Relaxed structures: YMn2Si2

In YMn2Si2, a fraction x of the Si atoms was replaced by Sn. Every composition used one cell of 10 atoms with 4 of these sites, and the atoms and the lattice relaxed.

YMn2Si2 (Fmmm), spin-polarized, relaxed in r2SCAN:
{"group": "Fmmm", "cell": {"a": 5.49, "b": 5.491, "c": 10.488}, "sites": [["Mn", "8f", 0.25, 0.25, 0.25], ["Si", "8i", 0, 0, 0.3822], ["Y", "4a", 0, 0, 0]]}

YMn2Si2 (Fmmm), spin-polarized, relaxed in PBEsol:
{"group": "Fmmm", "cell": {"a": 5.437, "b": 5.438, "c": 10.224}, "sites": [["Mn", "8f", 0.25, 0.25, 0.25], ["Si", "8i", 0, 0, 0.3793], ["Y", "4a", 0, 0, 0]]}

YMn2Si2 (started in Fmmm), spin-polarized, relaxed in r2SCAN+rVV10:
{"group": "I4/mmm", "cell": {"a": 3.872, "c": 10.46}, "sites": [["Mn", "4d", 0, 0.5, 0.25], ["Si", "4e", 0, 0, 0.3822], ["Y", "2a", 0, 0, 0]]}

YMn2Si2 (Fmmm), spin-polarized, relaxed in HSE06 (doubtful):
{"group": "Fmmm", "cell": {"a": 5.729, "b": 5.735, "c": 10.883}, "sites": [["Mn", "8f", 0.25, 0.25, 0.25], ["Si", "8i", 0, 0, 0.392], ["Y", "4a", 0, 0, 0]]}

Y2Mn4SnSi3 (Amm2), spin-polarized, relaxed in PBEsol:
{"group": "Amm2", "cell": {"a": 5.561, "b": 5.533, "c": 10.569}, "sites": [["Mn", "8f", 0.2713, 0.2361, 0.2565], ["Si", "2a", 0, 0, 0.369], ["Si", "2b", 0.5, 0, 0.1148], ["Si", "2b", 0.5, 0, 0.8824], ["Sn", "2a", 0, 0, 0.6216], ["Y", "2a", 0, 0, 0.9892], ["Y", "2b", 0.5, 0, 0.4969]]}

YMn2SnSi (Cmcm), spin-polarized, relaxed in PBEsol:
{"group": "Cmcm", "cell": {"a": 5.689, "b": 10.936, "c": 5.614}, "sites": [["Mn", "8e", 0.2218, 0, 0], ["Si", "4c", 0, 0.1265, 0.25], ["Sn", "4c", 0, 0.3688, 0.25], ["Y", "4c", 0, 0.2515, 0.75]]}

YMn2SnSi (Cmcm), spin-polarized, relaxed in r2SCAN+rVV10 (doubtful: the cells may be in different spin or electronic states, so their differences needn't come from the stated change):
{"group": "Cmcm", "cell": {"a": 5.971, "b": 11.12, "c": 5.872}, "sites": [["Mn", "8e", 0.2274, 0, 0], ["Si", "4c", 0, 0.1293, 0.25], ["Sn", "4c", 0, 0.3622, 0.25], ["Y", "4c", 0, 0.2483, 0.75]]}

YMn2SnSi (Cmcm), spin-polarized, relaxed in HSE06:
{"group": "Cmcm", "cell": {"a": 5.992, "b": 11.487, "c": 5.954}, "sites": [["Mn", "8e", 0.2341, 0, 0], ["Si", "4c", 0, 0.1321, 0.25], ["Sn", "4c", 0, 0.3563, 0.25], ["Y", "4c", 0, 0.2502, 0.75]]}

Y2Mn4Sn3Si (Amm2), spin-polarized, not the ground state, relaxed in PBEsol:
{"group": "Amm2", "cell": {"a": 5.723, "b": 5.709, "c": 11.389}, "sites": [["Mn", "8f", 0.2756, 0.2295, 0.7577], ["Si", "2b", 0.5, 0, 0.8846], ["Sn", "2a", 0, 0, 0.3703], ["Sn", "2a", 0, 0, 0.6209], ["Sn", "2b", 0.5, 0, 0.1148], ["Y", "2a", 0, 0, 0.9886], ["Y", "2b", 0.5, 0, 0.4901]]}

YMn2Sn2 (Fmmm), spin-polarized, relaxed in r2SCAN (doubtful: the cells may be in different spin or electronic states, so their differences needn't come from the stated change):
{"group": "Fmmm", "cell": {"a": 6.098, "b": 6.1, "c": 12.114}, "sites": [["Mn", "8f", 0.25, 0.25, 0.25], ["Sn", "8i", 0, 0, 0.3854], ["Y", "4a", 0, 0, 0]]}

YMn2Sn2 (Fmmm), spin-polarized, relaxed in PBEsol:
{"group": "Fmmm", "cell": {"a": 5.751, "b": 5.752, "c": 11.946}, "sites": [["Mn", "8f", 0.25, 0.25, 0.25], ["Sn", "8i", 0, 0, 0.3816], ["Y", "4a", 0, 0, 0]]}

YMn2Sn2 (started in Fmmm), spin-polarized, relaxed in r2SCAN+rVV10 (doubtful: the cells may be in different spin or electronic states, so their differences needn't come from the stated change):
{"group": "I4/mmm", "cell": {"a": 4.289, "c": 12.082}, "sites": [["Mn", "4d", 0, 0.5, 0.25], ["Sn", "4e", 0, 0, 0.3856], ["Y", "2a", 0, 0, 0]]}
